Relaxed structures: SnGe2

In SnGe2, one Ge atom in 16 (next to 4 Sn) was replaced by Al or Si. All runs used one cell of 24 atoms, in which the atoms and the lattice relaxed.

Al substituting for Ge (next to 4 Sn) in SnGe2 (P3m1), 1 in 16, relaxed in r2SCAN (VASP):
{"group": "P3m1", "cell": {"a": 8.459, "c": 10.419}, "sites": [["Al", "1a", 0, 0, 0.3388], ["Ge", "1b", "1/3", "2/3", 0.9919], ["Ge", "1c", "2/3", "1/3", 0.6761], ["Ge", "1c", "2/3", "1/3", 0.9121], ["Ge", "3d", 0.1666, 0.3332, 0.6807], ["Ge", "3d", 0.1675, 0.335, 0.9171], ["Ge", "3d", 0.3355, 0.1678, 0.9875], ["Ge", "3d", 0.502, 0.0039, 0.3325], ["Sn", "1a", 0, 0, 0.5915], ["Sn", "1b", "1/3", "2/3", 0.2475], ["Sn", "3d", 0.001, 0.5005, 0.5874], ["Sn", "3d", 0.3296, 0.1648, 0.2422]]}

Al substituting for Ge (next to 4 Sn) in SnGe2 (P3m1), 1 in 16, relaxed in PBE (GPAW):
{"group": "P3m1", "cell": {"a": 8.572, "c": 10.549}, "sites": [["Al", "1a", 0, 0, 0.3385], ["Ge", "1b", "1/3", "2/3", 0.9919], ["Ge", "1c", "2/3", "1/3", 0.6756], ["Ge", "1c", "2/3", "1/3", 0.9124], ["Ge", "3d", 0.1665, 0.333, 0.6803], ["Ge", "3d", 0.1674, 0.3349, 0.9175], ["Ge", "3d", 0.3356, 0.1678, 0.9878], ["Ge", "3d", 0.502, 0.0041, 0.3324], ["Sn", "1a", 0, 0, 0.5908], ["Sn", "1b", "1/3", "2/3", 0.2476], ["Sn", "3d", 0.0012, 0.5006, 0.5872], ["Sn", "3d", 0.3292, 0.1646, 0.2424]]}

Si substituting for Ge (next to 4 Sn) in SnGe2 (P3m1), 1 in 16, relaxed in r2SCAN (VASP):
{"group": "P3m1", "cell": {"a": 8.452, "c": 10.353}, "sites": [["Ge", "1b", "1/3", "2/3", 0.9873], ["Ge", "1c", "2/3", "1/3", 0.6795], ["Ge", "1c", "2/3", "1/3", 0.9171], ["Ge", "3d", 0.1661, 0.3323, 0.6779], ["Ge", "3d", 0.1664, 0.3328, 0.9152], ["Ge", "3d", 0.3328, 0.1664, 0.9888], ["Ge", "3d", 0.5001, 0.0002, 0.3343], ["Si", "1a", 0, 0, 0.3337], ["Sn", "1a", 0, 0, 0.5853], ["Sn", "1b", "1/3", "2/3", 0.2442], ["Sn", "3d", 0, 0.5, 0.5893], ["Sn", "3d", 0.3301, 0.165, 0.2455]]}

Si substituting for Ge (next to 4 Sn) in SnGe2 (P3m1), 1 in 16, relaxed in PBE (GPAW):
{"group": "P3m1", "cell": {"a": 8.563, "c": 10.489}, "sites": [["Ge", "1b", "1/3", "2/3", 0.9877], ["Ge", "1c", "2/3", "1/3", 0.6792], ["Ge", "1c", "2/3", "1/3", 0.9175], ["Ge", "3d", 0.1661, 0.3322, 0.6773], ["Ge", "3d", 0.1663, 0.3327, 0.9154], ["Ge", "3d", 0.3326, 0.1663, 0.9894], ["Ge", "3d", 0.5001, 0.0002, 0.3341], ["Si", "1a", 0, 0, 0.3337], ["Sn", "1a", 0, 0, 0.5846], ["Sn", "1b", "1/3", "2/3", 0.2443], ["Sn", "3d", 0.3295, 0.1648, 0.2458], ["Sn", "3d", 0.5, 0, 0.589]]}
